Relaxed structures from a DFT study of As on O's site in Ga2O3 (C2/m)

They can include metastable forms and reference structures, such as a clean host or a free molecule. Learned potentials proposed many of the starting structures, and made any amorphous part.

A periodic cell (AsGa32O47, charge -1), relaxed in r2SCAN:
80
Lattice="7.5168 1.5199 -5.6385 -6.1282 7.5993 -0.0024 4.7396 7.5993 5.6432" pbc="T T T"
O 3.415 6.091 -5.285
Ga 5.265 3.045 -4.588
Ga 5.339 6.045 -4.64
O 7.169 3.069 -4.373
O 1.044 7.564 -4.362
Ga 2.025 9.117 -4.245
Ga 8.245 4.52 -3.965
Ga 2.119 6.116 -3.936
O 5.13 7.546 -3.521
O 4.967 1.514 -3.446
O 4.931 4.561 -3.441
As 3.13 9.123 -2.303
O 2.573 3.016 -2.22
O 2.583 5.982 -2.17
O 8.676 7.631 -2.209
O 2.546 12.26 -2.197
Ga 5.398 4.6 -1.668
Ga -0.694 6.054 -1.685
Ga 5.315 7.655 -1.674
Ga -0.655 9.118 -1.686
Ga 5.326 10.596 -1.672
Ga 5.404 13.665 -1.645
O 0.294 4.533 -1.375
O 6.374 6.129 -1.372
O 0.298 7.571 -1.4
O 0.273 10.677 -1.395
O 6.374 12.131 -1.366
O 6.409 9.122 -1.348
Ga 2.245 1.487 -1.118
Ga 8.29 6.136 -1.051
Ga 2.198 4.499 -1.027
Ga 8.295 9.131 -1.045
Ga 2.164 10.743 -0.959
Ga 2.186 7.5 -0.936
O -2.026 6.053 -0.405
O -2.006 9.108 -0.415
O 10.19 9.126 -0.352
O 4.058 13.705 -0.357
O 4.088 4.538 -0.34
O 4.164 7.513 -0.175
O 4.164 10.735 -0.186
O -4.058 7.587 0.183
O 2.053 2.992 0.348
O 8.139 7.616 0.345
O 2.022 6.034 0.381
O 8.135 10.643 0.374
O 2.025 12.201 0.36
O 2.026 9.126 0.465
Ga -2.172 7.591 0.989
Ga -2.161 10.654 1
Ga 3.884 15.192 1.034
Ga 3.928 6.068 1.107
Ga 3.89 9.13 1.102
Ga 3.946 12.177 1.077
O -0.267 4.506 1.33
O -0.265 7.586 1.317
O -0.26 10.66 1.338
O 5.835 6.057 1.421
O 5.802 9.134 1.42
O 5.844 12.206 1.428
Ga 6.787 7.605 1.624
Ga 0.662 6.048 1.673
Ga 0.665 9.118 1.709
Ga 6.79 10.66 1.664
Ga 0.719 12.158 1.678
O -2.371 9.158 2.118
O 3.562 4.545 2.214
O 3.535 13.68 2.201
O 3.516 7.592 2.256
O 3.533 10.661 2.263
O 1.164 12.133 3.447
O 1.212 15.178 3.357
O 1.139 9.132 3.471
Ga 4.017 7.587 3.995
Ga 4.026 10.612 4.015
O -1.095 13.67 4.244
O 5.046 9.095 4.254
Ga 0.833 13.674 4.538
Ga 0.756 10.64 4.617
O 2.665 10.633 5.286

A periodic cell (AsGa32O47, charge +1), relaxed in r2SCAN:
80
Lattice="7.5168 1.5199 -5.6385 -6.1282 7.5993 -0.0024 4.7396 7.5993 5.6432" pbc="T T T"
O 3.414 6.113 -5.304
Ga 5.227 3.054 -4.58
Ga 5.312 6.046 -4.639
O 7.115 3.123 -4.397
Ga 1.92 9.149 -4.427
O 1.029 7.566 -4.338
Ga 8.202 4.55 -3.955
Ga 2.122 6.12 -3.954
O 5.044 7.542 -3.481
O 4.952 1.525 -3.406
O 4.884 4.572 -3.437
O 4.642 10.293 -3.184
As 3.103 9.314 -2.519
O 2.596 3.02 -2.188
O 2.567 6.063 -2.165
O 8.697 7.639 -2.197
O 2.538 12.3 -2.196
Ga 5.393 4.591 -1.684
Ga -0.634 6.091 -1.67
Ga 5.371 7.594 -1.664
Ga -0.683 9.135 -1.64
Ga 5.382 13.685 -1.631
Ga 5.48 10.624 -1.49
O 0.307 4.538 -1.368
O 6.392 6.096 -1.356
O 0.385 7.639 -1.41
O 6.412 12.17 -1.392
O 6.426 9.081 -1.334
O 0.262 10.68 -1.345
Ga 2.221 1.484 -1.115
Ga 2.19 4.524 -1.04
Ga 8.301 6.148 -1.03
Ga 8.33 9.133 -1.031
Ga 2.165 10.809 -0.981
Ga 2.238 7.474 -0.869
O 4.072 4.565 -0.353
O -2 6.072 -0.406
O -2.009 9.111 -0.277
O 10.203 9.128 -0.332
O 4.055 13.678 -0.33
O 4.122 7.537 -0.248
O 4.146 10.702 -0.21
O -4.068 7.575 0.153
O 2.049 2.976 0.386
O 2.012 6.026 0.408
O 8.146 7.61 0.354
O 2.03 9.105 0.35
O 8.121 10.641 0.362
O 2.003 12.174 0.388
Ga -2.21 10.702 0.948
Ga -2.195 7.514 0.971
Ga 3.915 6.065 1.114
Ga 3.908 9.142 1.095
Ga 3.933 12.181 1.107
Ga 3.87 15.192 1.068
O -0.305 4.539 1.344
O 5.808 6.06 1.406
O -0.315 7.603 1.366
O 5.809 9.132 1.411
O -0.364 10.581 1.423
O 5.851 12.196 1.427
Ga 6.794 7.597 1.629
Ga 0.643 6.06 1.7
Ga 0.713 9.094 1.676
Ga 6.807 10.654 1.694
Ga 0.645 12.126 1.667
O 3.558 4.511 2.217
O 3.489 7.604 2.215
O 3.554 13.688 2.232
O 3.525 10.649 2.253
O 1.148 9.124 3.45
O 1.158 12.138 3.417
O 1.234 15.195 3.357
Ga 3.983 7.599 3.96
Ga 4.021 10.624 4.015
O -1.116 13.69 4.235
O 5.032 9.094 4.252
Ga 0.836 13.673 4.499
Ga 0.799 10.654 4.597
O 2.656 10.652 5.277

A periodic cell (AsGa32O47, charge +3), relaxed in r2SCAN:
80
Lattice="7.5168 1.5199 -5.6385 -6.1282 7.5993 -0.0024 4.7396 7.5993 5.6432" pbc="T T T"
O 3.473 6.091 -5.298
Ga 1.603 9.243 -5.287
Ga 5.377 5.977 -4.72
Ga 5.253 3.069 -4.5
O 7.148 3.071 -4.262
Ga 8.246 4.505 -3.924
Ga 2.227 6.035 -3.921
O 1.626 7.854 -3.948
O 4.966 1.506 -3.392
O 4.889 4.622 -3.425
O 4.503 7.938 -3.25
As 2.837 8.822 -2.851
O 2.54 2.993 -2.228
O 8.793 7.665 -2.158
O 2.576 5.902 -2.148
O 2.573 12.188 -2.139
Ga 5.412 4.587 -1.661
Ga 5.433 10.705 -1.672
Ga -0.654 6.039 -1.576
Ga 5.408 7.62 -1.597
Ga -0.623 9.106 -1.637
Ga 5.44 13.711 -1.592
O 6.421 6.12 -1.399
O 6.38 9.151 -1.362
O 0.346 10.666 -1.437
O 6.454 12.193 -1.357
O 0.261 4.47 -1.319
O 0.302 7.569 -1.288
Ga 2.344 1.483 -1.148
Ga 2.169 4.452 -1.001
Ga 8.35 6.138 -1.046
Ga 2.199 7.45 -0.978
Ga 8.238 9.146 -1.027
Ga 2.13 10.836 -0.826
O -1.967 9.142 -0.357
O 4.054 10.638 -0.397
O 4.109 4.522 -0.327
O 4.108 7.565 -0.296
O 4.114 13.735 -0.261
O -1.988 6.066 -0.231
O 10.413 9.045 -0.203
O -4.044 7.636 0.142
O 8.107 7.642 0.337
O 2.008 9.184 0.292
O 2.037 2.989 0.367
O 2.012 6.001 0.368
O 8.177 10.596 0.365
O 2.048 12.272 0.443
Ga 3.91 6.027 1.013
Ga -2.179 7.685 1.01
Ga 3.905 9.145 0.979
Ga -2.177 10.669 1.063
Ga 3.967 12.199 1.119
Ga 3.735 15.195 1.123
O 5.781 6.081 1.435
O 5.78 9.128 1.393
O -0.253 10.634 1.375
O 5.87 12.196 1.353
O -0.319 4.551 1.491
O -0.309 7.57 1.475
Ga 6.758 7.607 1.643
Ga 6.798 10.636 1.647
Ga 0.723 6.059 1.711
Ga 0.72 9.1 1.676
Ga 0.665 12.177 1.709
O 3.381 7.602 2.053
O -2.51 9.172 2.193
O 3.591 10.633 2.197
O 3.586 4.581 2.268
O 3.674 13.715 2.275
O 1.283 15.161 3.341
O 1.245 9.088 3.459
O 1.205 12.174 3.456
Ga 3.75 7.52 3.757
Ga 4.047 10.542 3.975
O 4.958 8.923 4.308
O -1.154 13.799 4.42
Ga 0.899 13.692 4.549
Ga 0.833 10.636 4.583
O 2.699 10.592 5.273

A periodic cell (AsGa32O47, atomic moments summing to 0.7 μB), relaxed in r2SCAN:
80
Lattice="7.5168 1.5199 -5.6385 -6.1282 7.5993 -0.0024 4.7396 7.5993 5.6432" pbc="T T T"
O 3.414 6.109 -5.286
Ga 5.239 3.055 -4.583
Ga 5.318 6.055 -4.629
O 7.135 3.089 -4.381
O 1.026 7.55 -4.357
Ga 1.957 9.123 -4.353
Ga 8.214 4.527 -3.961
Ga 2.117 6.112 -3.937
O 5.1 7.567 -3.497
O 4.955 1.521 -3.43
O 4.9 4.571 -3.432
As 3.077 9.149 -2.368
O 2.58 3.024 -2.208
O 2.569 6.028 -2.154
O 8.674 7.63 -2.195
O 2.531 12.272 -2.196
Ga 5.377 4.597 -1.66
Ga -0.67 6.075 -1.676
Ga 5.33 7.625 -1.66
Ga -0.676 9.132 -1.666
Ga 5.42 10.642 -1.605
Ga 5.392 13.686 -1.623
O 0.299 4.539 -1.374
O 6.371 6.114 -1.356
O 0.339 7.606 -1.404
O 0.263 10.682 -1.372
O 6.404 12.172 -1.355
O 6.4 9.11 -1.346
Ga 2.23 1.494 -1.111
Ga 2.196 4.502 -1.014
Ga 8.285 6.136 -1.033
Ga 8.302 9.131 -1.035
Ga 2.159 10.779 -0.973
Ga 2.189 7.462 -0.861
O -2.017 6.069 -0.401
O -2.013 9.11 -0.365
O 4.071 4.535 -0.323
O 10.188 9.126 -0.343
O 4.048 13.692 -0.341
O 4.118 7.517 -0.212
O 4.153 10.715 -0.223
O -4.062 7.585 0.177
O 2.036 2.983 0.363
O 2.003 6.008 0.417
O 8.133 7.616 0.353
O 2.019 9.109 0.396
O 8.121 10.645 0.365
O 2.008 12.194 0.38
Ga -2.184 7.576 0.977
Ga -2.213 10.626 1.043
Ga 3.911 6.046 1.118
Ga 3.896 9.131 1.09
Ga 3.929 12.181 1.085
Ga 3.865 15.191 1.051
O -0.297 4.513 1.337
O -0.284 7.594 1.328
O 5.811 6.061 1.418
O 5.798 9.132 1.407
O -0.312 10.622 1.382
O 5.837 12.199 1.432
Ga 6.783 7.601 1.63
Ga 0.631 6.046 1.699
Ga 0.684 9.107 1.696
Ga 6.791 10.655 1.676
Ga 0.673 12.144 1.675
O 3.552 4.526 2.236
O 3.498 7.597 2.233
O -2.534 9.087 2.213
O 3.523 10.652 2.246
O 3.535 13.682 2.22
O 1.163 12.141 3.434
O 1.212 15.192 3.361
O 1.138 9.127 3.463
Ga 3.997 7.602 3.978
Ga 4.019 10.626 4.008
O 5.035 9.104 4.249
O -1.107 13.691 4.247
Ga 0.834 13.678 4.522
Ga 0.783 10.654 4.61
O 2.66 10.646 5.284

A periodic cell (AsGa32O47, charge +2, atomic moments summing to 0.7 μB), relaxed in r2SCAN:
80
Lattice="7.5168 1.5199 -5.6385 -6.1282 7.5993 -0.0024 4.7396 7.5993 5.6432" pbc="T T T"
O 3.42 6.121 -5.298
Ga 5.233 3.06 -4.578
Ga 5.296 6.055 -4.624
Ga 1.907 9.148 -4.526
O 7.124 3.119 -4.35
O 1.033 7.576 -4.313
Ga 8.203 4.563 -3.957
Ga 2.12 6.123 -3.956
O 4.938 1.53 -3.413
O 4.883 4.579 -3.428
O 4.96 7.604 -3.449
O 4.673 10.321 -3.188
As 3.182 9.346 -2.605
O 2.601 3.028 -2.194
O 2.551 6.113 -2.16
O 8.726 7.615 -2.186
O 2.557 12.196 -2.179
Ga 5.432 4.571 -1.688
Ga -0.632 6.076 -1.667
Ga -0.681 9.129 -1.659
Ga 5.429 7.578 -1.646
Ga 5.401 13.69 -1.634
Ga 5.506 10.634 -1.463
O 6.43 6.077 -1.363
O 0.364 7.63 -1.391
O 0.313 10.65 -1.372
O 6.431 12.175 -1.396
O 0.313 4.531 -1.35
O 6.445 9.086 -1.344
Ga 2.231 1.487 -1.14
Ga 2.198 4.528 -1.056
Ga 8.34 6.118 -1.026
Ga 8.353 9.126 -1.029
Ga 2.171 10.781 -0.875
Ga 2.177 7.462 -0.823
O 4.088 4.574 -0.374
O -1.988 6.061 -0.388
O 4.089 7.578 -0.315
O -1.997 9.12 -0.284
O 10.223 9.127 -0.332
O 4.075 13.66 -0.33
O 4.125 10.695 -0.227
O -4.038 7.582 0.129
O 8.16 7.602 0.344
O 2.026 9.119 0.33
O 2.052 2.986 0.39
O 2.016 6.013 0.421
O 8.133 10.642 0.352
O 2.011 12.184 0.42
Ga -2.148 7.521 0.92
Ga -2.204 10.717 0.933
Ga 3.928 6.063 1.089
Ga 3.932 9.142 1.093
Ga 3.954 12.183 1.127
Ga 3.874 15.194 1.068
O -0.325 4.553 1.399
O 5.81 6.076 1.383
O -0.298 7.6 1.387
O 5.825 9.133 1.395
O -0.355 10.594 1.409
O 5.863 12.193 1.427
Ga 6.813 7.601 1.62
Ga 0.664 6.057 1.72
Ga 0.711 9.109 1.688
Ga 6.826 10.654 1.684
Ga 0.638 12.143 1.683
O 3.569 4.515 2.212
O 3.497 7.604 2.183
O 3.567 13.689 2.237
O 3.545 10.642 2.252
O 1.256 15.192 3.344
O 1.176 9.122 3.449
O 1.172 12.14 3.422
Ga 3.977 7.595 3.935
Ga 4.031 10.614 4.019
O -1.109 13.699 4.242
O 5.035 9.08 4.271
Ga 0.842 13.675 4.489
Ga 0.817 10.653 4.601
O 2.672 10.655 5.29

A periodic cell (AsGa32O47, charge +5), relaxed in r2SCAN:
80
Lattice="7.5168 1.5199 -5.6385 -6.1282 7.5993 -0.0024 4.7396 7.5993 5.6432" pbc="T T T"
O 3.413 6.176 -5.265
Ga 1.373 9.145 -5.247
Ga 5.312 6.045 -4.646
Ga 5.208 3.115 -4.469
O 7.121 3.024 -4.181
O 1.015 7.681 -4.153
Ga 8.148 4.528 -3.955
Ga 2.03 6.15 -3.975
O 4.826 1.536 -3.405
O 4.862 4.665 -3.39
O 4.85 7.86 -3.367
As 3.528 9.132 -3.301
O 2.554 3.039 -2.204
O 2.486 6.125 -2.183
O 2.578 12.14 -2.185
O 8.878 7.626 -2.1
Ga 5.447 4.592 -1.66
Ga -0.657 9.139 -1.711
Ga -0.65 6.002 -1.647
Ga 5.528 7.601 -1.554
Ga 5.404 13.711 -1.592
Ga 5.518 10.681 -1.547
O 6.483 6.088 -1.363
O 6.483 9.141 -1.361
O 0.315 10.657 -1.403
O 6.462 12.203 -1.396
O 0.279 4.462 -1.33
O 0.25 7.588 -1.292
Ga 2.219 1.579 -1.076
Ga 2.185 4.535 -1.07
Ga 8.391 6.1 -0.988
Ga 8.347 9.129 -0.948
Ga 2.123 10.819 -0.875
Ga 2.095 7.434 -0.846
O 4.104 4.548 -0.358
O 4.051 7.626 -0.45
O 4.063 10.609 -0.407
O -2.007 6.087 -0.306
O -2 9.125 -0.327
O 10.323 9.127 -0.28
O 4.095 13.647 -0.267
O 2.022 9.139 0.183
O 2.036 2.965 0.394
O 2.037 5.958 0.383
O 8.159 7.613 0.405
O 8.151 10.654 0.367
O 2.015 12.188 0.443
O -4.206 7.614 0.567
Ga -1.733 7.614 0.78
Ga 3.976 9.139 0.936
Ga 3.956 6.019 1.002
Ga -2.197 10.695 1.005
Ga 3.921 12.164 1.142
Ga 3.843 15.151 1.174
O 5.811 6.104 1.44
O 5.831 9.107 1.414
O -0.304 10.557 1.419
O 5.825 12.185 1.383
O -0.336 4.596 1.486
O -0.075 7.582 1.494
Ga 6.843 7.606 1.742
Ga 0.878 9.151 1.716
Ga 6.799 10.657 1.666
Ga 0.623 12.145 1.702
Ga 0.825 5.995 1.8
O 3.407 7.601 1.981
O 3.603 4.542 2.243
O 3.563 10.57 2.199
O -2.655 8.879 2.271
O 3.495 13.648 2.287
O 1.173 12.137 3.449
O 1.336 9.095 3.49
O 1.152 15.193 3.556
Ga 3.729 7.573 3.711
Ga 4.005 10.549 3.996
O 4.944 8.939 4.386
O -1.194 13.824 4.387
Ga 0.839 10.624 4.614
Ga 0.82 13.608 4.552
O 2.69 10.659 5.328

A periodic cell (AsGa32O47, charge +4, atomic moments summing to 0.7 μB), relaxed in r2SCAN:
80
Lattice="7.5168 1.5199 -5.6385 -6.1282 7.5993 -0.0024 4.7396 7.5993 5.6432" pbc="T T T"
O 3.479 6.091 -5.295
Ga 1.555 9.232 -5.336
Ga 5.374 5.977 -4.724
Ga 5.257 3.076 -4.491
O 7.176 3.033 -4.224
O 1.691 7.854 -3.954
Ga 8.232 4.512 -3.934
Ga 2.231 6.017 -3.92
O 4.96 1.509 -3.395
O 4.881 4.626 -3.418
O 4.539 7.893 -3.278
As 2.938 8.777 -2.98
O 2.538 3.003 -2.225
O 2.579 12.183 -2.152
O 2.558 5.99 -2.124
O 8.809 7.669 -2.133
Ga 5.413 4.59 -1.655
Ga -0.618 9.129 -1.652
Ga 5.428 10.712 -1.671
Ga -0.645 6.046 -1.586
Ga 5.43 7.615 -1.579
Ga 5.443 13.715 -1.579
O 6.429 6.117 -1.4
O 6.38 9.154 -1.393
O 0.344 10.678 -1.428
O 6.456 12.192 -1.355
O 0.269 4.48 -1.327
O 0.331 7.59 -1.336
Ga 2.325 1.499 -1.119
Ga 2.175 4.462 -1.007
Ga 8.355 6.129 -1.038
Ga 8.225 9.15 -1.008
Ga 2.148 7.429 -0.854
Ga 2.127 10.844 -0.832
O 4.056 7.591 -0.357
O -1.963 9.138 -0.361
O 4.049 10.639 -0.405
O 4.104 4.525 -0.324
O 4.112 13.731 -0.256
O -1.981 6.087 -0.242
O 10.415 9.047 -0.193
O -4.064 7.65 0.21
O 8.088 7.64 0.347
O 2.001 9.159 0.254
O 2.034 2.995 0.364
O 2.002 5.976 0.405
O 8.176 10.596 0.361
O 2.038 12.264 0.446
Ga 3.917 6.002 1.02
Ga -2.101 7.69 0.962
Ga 3.917 9.158 0.964
Ga -2.191 10.659 1.081
Ga 3.963 12.202 1.12
Ga 3.707 15.195 1.119
O 5.78 6.08 1.417
O 5.785 9.127 1.37
O -0.264 10.62 1.392
O 5.869 12.193 1.367
O -0.329 4.553 1.496
O -0.268 7.573 1.453
Ga 6.804 10.631 1.646
Ga 6.749 7.604 1.673
Ga 0.743 9.109 1.689
Ga 0.657 12.173 1.713
Ga 0.72 6.046 1.753
O 3.397 7.6 2.017
O -2.555 9.122 2.192
O 3.576 10.632 2.187
O 3.586 4.569 2.279
O 3.668 13.719 2.275
O 1.257 15.171 3.38
O 1.271 9.082 3.466
O 1.199 12.18 3.461
Ga 3.704 7.533 3.738
Ga 4.045 10.552 3.965
O 4.934 8.926 4.297
O -1.17 13.816 4.415
Ga 0.841 10.636 4.582
Ga 0.884 13.691 4.566
O 2.713 10.587 5.282

A periodic cell (AsGa32O47, charge -1), relaxed in r2SCAN:
80
Lattice="7.5168 1.5199 -5.6385 -6.1282 7.5993 -0.0024 4.7396 7.5993 5.6432" pbc="T T T"
O 3.436 5.967 -5.281
Ga 5.234 3.069 -4.599
Ga 5.335 6.068 -4.613
O 7.062 3.136 -4.157
O 0.919 7.47 -4.152
Ga 2.126 6.088 -3.987
Ga 1.64 9.1 -3.696
O 5.024 1.514 -3.44
O 4.862 4.582 -3.431
O 5.116 7.516 -3.375
O 2.611 3.08 -2.249
O 2.573 6.111 -2.199
O 8.71 7.581 -2.224
O 2.615 12.127 -2.23
O 2.487 9.115 -2.072
Ga 5.428 4.561 -1.694
Ga -0.68 6.073 -1.713
Ga 5.457 7.566 -1.603
Ga -0.696 9.138 -1.646
Ga 5.453 10.638 -1.613
O 0.331 4.559 -1.437
O 6.462 6.045 -1.352
O 0.291 7.602 -1.383
O 6.442 9.104 -1.357
O 0.318 10.66 -1.393
O 6.422 12.172 -1.329
Ga 2.228 1.581 -1.157
Ga 2.227 4.584 -1.054
Ga 8.352 6.048 -1.096
Ga 8.353 9.101 -1.073
Ga 2.195 7.586 -0.977
Ga 2.21 10.662 -0.999
O 4.116 4.604 -0.372
O -1.941 5.961 -0.384
O 10.225 9.11 -0.354
O -1.961 9.241 -0.366
O 4.076 13.656 -0.375
O 4.104 7.606 -0.328
O 4.102 10.637 -0.336
O 2.06 3.157 0.332
O 2.041 6.1 0.347
O 8.156 7.6 0.304
O 2.043 12.16 0.321
O 2.036 9.128 0.407
O 8.144 10.602 0.352
As -4.234 7.6 0.475
Ga -2.18 10.652 1.011
Ga 3.929 12.164 1.038
Ga 3.838 15.153 1.033
Ga 3.928 6.085 1.058
Ga 3.901 9.126 1.082
Ga -2.082 7.59 1.165
O 5.812 9.139 1.348
O -0.263 4.516 1.365
O 5.839 6.09 1.351
O -0.222 7.596 1.375
O -0.262 10.677 1.361
O 5.822 12.172 1.39
Ga 0.751 2.998 1.627
Ga 0.711 6.037 1.648
Ga 6.817 7.621 1.603
Ga 6.806 10.654 1.649
Ga 0.728 12.187 1.634
Ga 0.699 9.151 1.685
O 3.547 4.553 2.17
O 3.549 7.599 2.207
O 3.517 10.67 2.186
O 3.454 13.635 2.193
O -2.394 9.199 2.255
O 1.298 15.223 3.298
O 1.189 12.119 3.404
O 1.162 9.124 3.454
Ga -2.123 12.134 3.938
Ga 4.063 7.604 3.989
Ga 3.998 10.682 3.958
O 4.998 9.177 4.116
O -1.128 13.636 4.127
Ga 0.864 13.636 4.479
Ga 0.801 10.638 4.611
O 2.693 10.618 5.279

A periodic cell (AsGa32O47, charge +1), relaxed in r2SCAN:
80
Lattice="7.5168 1.5199 -5.6385 -6.1282 7.5993 -0.0024 4.7396 7.5993 5.6432" pbc="T T T"
O 3.491 5.991 -5.307
Ga 5.253 3.114 -4.687
Ga 5.367 6.059 -4.615
O 1.469 7.862 -4.382
O 7.087 3.095 -4.241
Ga 8.243 4.49 -3.983
Ga 2.23 6.154 -3.972
O 5.184 1.462 -3.461
O 4.872 4.559 -3.453
O 5.1 7.472 -3.347
Ga 1.045 9.238 -3.102
O 2.649 3.042 -2.216
O 2.549 6.145 -2.178
O 8.687 7.568 -2.216
O 2.556 12.088 -2.196
O 2.554 9.154 -2.072
Ga 5.413 4.473 -1.708
Ga -0.609 6.105 -1.693
Ga 5.484 7.513 -1.571
Ga -1.074 9.017 -1.588
Ga 5.474 10.625 -1.591
O 0.301 7.723 -1.525
O 0.21 10.452 -1.507
O 0.347 4.566 -1.427
O 6.437 9.076 -1.362
O 6.446 12.17 -1.37
O 6.438 5.961 -1.333
Ga 2.035 1.59 -1.123
Ga 8.333 6.036 -1.092
Ga 8.329 9.101 -1.081
Ga 2.239 4.588 -1.048
Ga 2.255 7.622 -0.949
Ga 2.265 10.65 -0.919
O 4.109 4.545 -0.368
O -1.917 6.048 -0.38
O 10.226 9.09 -0.376
O 4.123 13.686 -0.393
O 4.13 7.603 -0.308
O 4.15 10.662 -0.299
O -2.229 9.028 -0.222
O 2.014 3.094 0.326
O 2.039 6.106 0.338
O 8.161 7.585 0.316
O 2.062 12.169 0.348
O 2.054 9.146 0.427
O 8.163 10.585 0.351
As -4.49 7.494 0.613
Ga 3.891 15.177 0.889
Ga 4.003 12.192 1.035
Ga 3.941 6.083 1.051
Ga 3.944 9.139 1.111
Ga -2.242 10.627 1.064
Ga -2.14 7.523 1.257
O -0.245 7.587 1.335
O -0.297 10.653 1.298
O -0.254 4.506 1.366
O 5.848 6.109 1.38
O 5.847 9.163 1.387
O 5.907 12.25 1.383
Ga 0.714 6.037 1.649
Ga 6.844 7.635 1.637
Ga 0.693 12.171 1.622
Ga 0.684 9.138 1.68
Ga 6.841 10.694 1.665
O 3.725 13.751 2.146
O 3.519 4.55 2.166
O 3.527 7.598 2.19
O 3.545 10.716 2.171
O -2.443 9.144 2.278
O 1.165 9.127 3.445
O 1.227 12.162 3.383
O 1.363 15.307 3.351
Ga 4.041 7.578 3.949
Ga 3.984 10.72 3.932
Ga -2.077 12.141 3.914
O 4.934 9.178 4.092
O -1.091 13.651 4.1
Ga 0.915 13.677 4.491
Ga 0.812 10.661 4.578
O 2.699 10.642 5.253

A periodic cell (AsGa32O47, charge +1, atomic moments summing to 1.4 μB), relaxed in r2SCAN:
80
Lattice="7.5168 1.5199 -5.6385 -6.1282 7.5993 -0.0024 4.7396 7.5993 5.6432" pbc="T T T"
O 3.443 6.074 -5.317
Ga 5.239 3.121 -4.65
Ga 5.339 6.087 -4.616
O 7.077 3.172 -4.273
O 0.943 7.439 -4.244
Ga 2.138 6.078 -3.979
Ga 1.241 9.111 -3.497
O 5.252 1.515 -3.414
O 4.866 4.607 -3.449
O 5.038 7.604 -3.446
O 2.649 3.071 -2.255
O 2.588 6.109 -2.199
O 8.721 7.583 -2.202
O 2.588 12.123 -2.231
O 2.438 9.117 -2.092
Ga 5.414 4.569 -1.701
Ga -0.659 6.066 -1.721
Ga 5.442 7.593 -1.651
Ga -0.733 9.127 -1.554
Ga 5.445 10.637 -1.644
O 0.339 4.553 -1.41
O 6.436 6.068 -1.388
O 0.299 7.604 -1.396
O 6.446 9.113 -1.388
O 0.295 10.647 -1.416
O 6.436 12.164 -1.379
Ga 2.227 1.598 -1.174
Ga 2.243 4.583 -1.06
Ga 8.339 6.043 -1.101
Ga 8.346 9.105 -1.063
Ga 2.218 7.588 -0.976
Ga 2.22 10.654 -0.995
O 4.113 4.558 -0.358
O -1.978 6.075 -0.389
O 10.22 9.111 -0.351
O 4.074 13.642 -0.388
O 4.115 7.607 -0.345
O -2.051 9.123 -0.328
O 4.113 10.634 -0.349
O 2.052 3.06 0.327
O 2.067 6.078 0.345
O 8.158 7.609 0.339
O 2.039 12.149 0.314
O 2.064 9.131 0.406
O 8.159 10.618 0.357
As -4.415 7.571 0.69
Ga 3.943 6.083 1.047
Ga 3.934 12.146 1.037
Ga 3.851 15.102 0.983
Ga -1.99 7.593 1.069
Ga 3.93 9.121 1.065
Ga -2.202 10.655 1.057
O -0.283 10.627 1.341
O -0.27 4.562 1.36
O 5.84 6.077 1.368
O -0.169 7.603 1.36
O 5.831 9.129 1.373
O 5.838 12.172 1.373
Ga 0.722 3.029 1.641
Ga 6.813 7.604 1.623
Ga 6.809 10.656 1.641
Ga 0.705 12.152 1.603
Ga 0.762 6.047 1.668
Ga 0.759 9.151 1.704
O 3.565 4.563 2.2
O 3.567 7.594 2.206
O -2.48 9.118 2.204
O 3.566 10.646 2.2
O 3.461 13.629 2.195
O 1.196 12.123 3.371
O 1.259 15.236 3.369
O 1.199 9.126 3.466
Ga 4.036 7.597 3.98
Ga 4.032 10.659 3.968
Ga -2.082 12.16 3.971
O 5.045 9.135 4.21
O -1.063 13.678 4.213
Ga 0.908 13.633 4.438
Ga 0.809 10.652 4.58
O 2.69 10.675 5.258

A periodic cell (AsGa32O47, charge +3), relaxed in r2SCAN:
80
Lattice="7.5168 1.5199 -5.6385 -6.1282 7.5993 -0.0024 4.7396 7.5993 5.6432" pbc="T T T"
O 3.471 6.16 -5.35
Ga 5.174 3.066 -4.698
Ga 5.337 5.976 -4.613
O 6.988 3.012 -4.298
O 1.051 7.653 -4.32
Ga 8.196 4.399 -4.035
Ga 2.137 6.192 -4.034
As 3.464 9.848 -3.907
O 4.835 4.528 -3.468
O 5.023 1.462 -3.389
O 5.131 7.439 -3.404
Ga 0.896 9.113 -3.215
O 2.687 3.109 -2.286
O 2.648 9.168 -2.34
O 2.569 6.167 -2.234
O 8.682 7.54 -2.236
O 2.512 12.094 -2.222
Ga -0.606 6.113 -1.757
Ga 5.443 4.489 -1.744
Ga 5.504 7.511 -1.614
O 0.352 7.737 -1.544
Ga -0.982 9.087 -1.516
O 0.295 10.473 -1.538
Ga 5.534 10.645 -1.491
O 0.352 4.592 -1.433
O 6.447 9.077 -1.404
O 6.471 12.193 -1.412
O 6.445 5.969 -1.335
Ga 2.157 1.701 -1.199
Ga 2.265 4.628 -1.094
Ga 8.34 6.03 -1.096
Ga 8.343 9.072 -1.116
Ga 2.285 7.56 -0.961
Ga 2.235 10.687 -0.953
O -2.002 6.079 -0.467
O 4.147 4.556 -0.39
O 10.18 9.087 -0.388
O 4.09 13.639 -0.401
O 4.145 7.617 -0.339
O 4.122 10.624 -0.317
O -2.215 9.036 -0.219
O 2.049 3.122 0.273
O 2.086 6.086 0.339
O 8.153 7.578 0.335
O 2.068 9.116 0.279
O 8.121 10.63 0.276
O 2.051 12.127 0.341
Ga 3.889 15.116 0.915
Ga -2.006 7.315 0.999
Ga -2.214 10.741 1.03
Ga 3.971 6.117 1.071
Ga 3.98 9.123 1.089
Ga 3.949 12.162 1.067
O -0.264 4.452 1.3
O -0.191 7.532 1.253
O -0.309 10.586 1.254
O 5.866 12.246 1.342
O 5.858 6.099 1.416
O 5.881 9.147 1.425
Ga 0.745 5.953 1.635
Ga 0.732 9.093 1.612
Ga 6.827 10.716 1.613
Ga 0.664 12.133 1.571
Ga 6.866 7.613 1.681
O 3.586 4.597 2.203
O 3.593 7.622 2.231
O 3.595 10.644 2.204
O 3.526 13.686 2.169
O -2.547 9.205 2.354
O 1.213 12.088 3.319
O 1.166 9.084 3.374
O 1.154 15.244 3.526
Ga 4.07 7.61 4.016
Ga 4.047 10.686 3.972
Ga -2.061 12.187 3.973
O 5.04 9.156 4.331
O -1.032 13.695 4.281
Ga 0.88 13.551 4.421
Ga 0.838 10.615 4.504
O 2.672 10.648 5.226
